Crystal record: Y2InAl (Amm2)

Y2InAl was built from Y2InSn (Amm2) by replacing Sn by Al.

Method
Our DFT code relaxed the cell in r2SCAN, with our DFT code's soft PAW datasets, plane waves to 500 eV, Gaussian smearing of 0.1 eV. A copy was also relaxed with PBEsol (our DFT code).

Computing times, on virtual CPUs of a shared AMD EPYC server
Method | k-points | One run
r2SCAN (our DFT code) | 9×9×9 | 80 s on 1 CPU
PBEsol (our DFT code) | 9×9×9 | 42 s on 1 CPU
r2SCAN+rVV10 (VASP) | 9×9×9 | not given
MS1 (VASP) | 9×9×9 | not given
HSE06 (our DFT code) | 7×7×7 | 70 s on 4 CPUs
One run is the wall time to compute the 4-atom cell from scratch, at fixed geometry with those k-points, plus any analysis of its bands, orbitals and charges, which differs between methods.

The plasma energy is the unscreened one, from the bands' slopes on the Fermi surface, which was sampled on a fine grid of its own, and not on the k-mesh. It is not the plasmon's energy, which is shifted by transitions between bands. Among metals that have been measured, Drude fits to optical data mostly come within 10% of such values for simple and noble metals. They are up to about 40% lower for transition metals and their compounds, and lower still for strongly correlated ones. The mean over directions is a root mean square. The resistivity is only the part that phonons cause in a perfect, ordered crystal, by the Boltzmann equation with harmonic phonons and no thermal expansion. In tests, half of 74 compounds measured 1.1 to 2 times r2SCAN's value, or 1.2 to 2.1 times PBEsol's, in part from their defects. A quarter measured more, carbides often several times as much, and a few about a third less than was computed. The mean over directions is the inverse of the mean conductivity, and is near a polycrystal's value.

Properties
Method | Formation energy (eV/atom) | Volume per atom (Å³) | Resistivity from phonons at 300 K (mean over directions), in μΩ cm | Drude plasma energy (mean over directions), in eV
r2SCAN | −0.551 | 26.92 | 51.0 | 3.15
PBEsol | −0.459 | 26.00 | 48.3 | 3.18

It has no band gap in r2SCAN, and the states at the Fermi level are mainly Y d. It has none in HSE06 either.

Stability
At 0 K, r2SCAN finds no imaginary vibration in a supercell of 108 atoms.

Structure
The crystal is orthorhombic (Amm2). Its primitive cell in POSCAR format:
Y2InAl
1.0
4.2553 0 0
0 2.2452 5.6355
0 -2.2452 5.6355
Y In Al
2 1 1
Direct
0 0.0006 0.0006
0.5 0.723 0.723
0 0.2849 0.2849
0.5 0.4414 0.4414